Relaxed structures: Cr4Cu2CN

A uniaxial stress strained Cr4Cu2CN along [001]. Positive strain is tensile. Indices refer to the conventional cell of the ordered crystal (Pmm2). The atoms and the rest of the lattice relaxed, so that the only stress is the imposed one.

Cr4Cu2CN (Pmm2), -1.5% uniaxial strain along [001], spin-polarized, relaxed in PBEsol:
{"group": "Pmm2", "cell": {"a": 2.723, "b": 3.874, "c": 7.625}, "sites": [["C", "1c", 0.5, 0, 0.9042], ["Cr", "1a", 0, 0, 0.0898], ["Cr", "1a", 0, 0, 0.7367], ["Cr", "1d", 0.5, 0.5, 0.2611], ["Cr", "1d", 0.5, 0.5, 0.9123], ["Cu", "1a", 0, 0, 0.4218], ["Cu", "1d", 0.5, 0.5, 0.5781], ["N", "1b", 0, 0.5, 0.0961]]}

Cr4Cu2CN (Pmm2), -0.75% uniaxial strain along [001], spin-polarized, relaxed in PBEsol:
{"group": "Pmm2", "cell": {"a": 2.717, "b": 3.87, "c": 7.683}, "sites": [["C", "1c", 0.5, 0, 0.9045], ["Cr", "1a", 0, 0, 0.0898], ["Cr", "1a", 0, 0, 0.7373], ["Cr", "1d", 0.5, 0.5, 0.2605], ["Cr", "1d", 0.5, 0.5, 0.9122], ["Cu", "1a", 0, 0, 0.422], ["Cu", "1d", 0.5, 0.5, 0.5779], ["N", "1b", 0, 0.5, 0.0957]]}

Cr4Cu2CN (Pmm2), +0.75% uniaxial strain along [001], spin-polarized, relaxed in PBEsol (doubtful):
{"group": "Pmm2", "cell": {"a": 2.706, "b": 3.863, "c": 7.799}, "sites": [["C", "1c", 0.5, 0, 0.9048], ["Cr", "1a", 0, 0, 0.0893], ["Cr", "1a", 0, 0, 0.7385], ["Cr", "1d", 0.5, 0.5, 0.2597], ["Cr", "1d", 0.5, 0.5, 0.9124], ["Cu", "1a", 0, 0, 0.4223], ["Cu", "1d", 0.5, 0.5, 0.5778], ["N", "1b", 0, 0.5, 0.0953]]}

Cr4Cu2CN (Pmm2), +1.5% uniaxial strain along [001], spin-polarized, relaxed in PBEsol (doubtful):
{"group": "Pmm2", "cell": {"a": 2.701, "b": 3.86, "c": 7.857}, "sites": [["C", "1c", 0.5, 0, 0.9049], ["Cr", "1a", 0, 0, 0.0889], ["Cr", "1a", 0, 0, 0.7391], ["Cr", "1d", 0.5, 0.5, 0.2593], ["Cr", "1d", 0.5, 0.5, 0.9125], ["Cu", "1a", 0, 0, 0.4224], ["Cu", "1d", 0.5, 0.5, 0.5777], ["N", "1b", 0, 0.5, 0.0951]]}

Cr4Cu2CN (Pmm2), +1.5% uniaxial strain along [001], other dimensions held, spin-polarized, relaxed in PBEsol (doubtful):
{"group": "Pmm2", "cell": {"a": 2.711, "b": 3.867, "c": 7.857}, "sites": [["C", "1c", 0.5, 0, 0.9041], ["Cr", "1a", 0, 0, 0.0873], ["Cr", "1a", 0, 0, 0.7389], ["Cr", "1d", 0.5, 0.5, 0.2595], ["Cr", "1d", 0.5, 0.5, 0.9141], ["Cu", "1a", 0, 0, 0.4222], ["Cu", "1d", 0.5, 0.5, 0.5781], ["N", "1b", 0, 0.5, 0.0958]]}
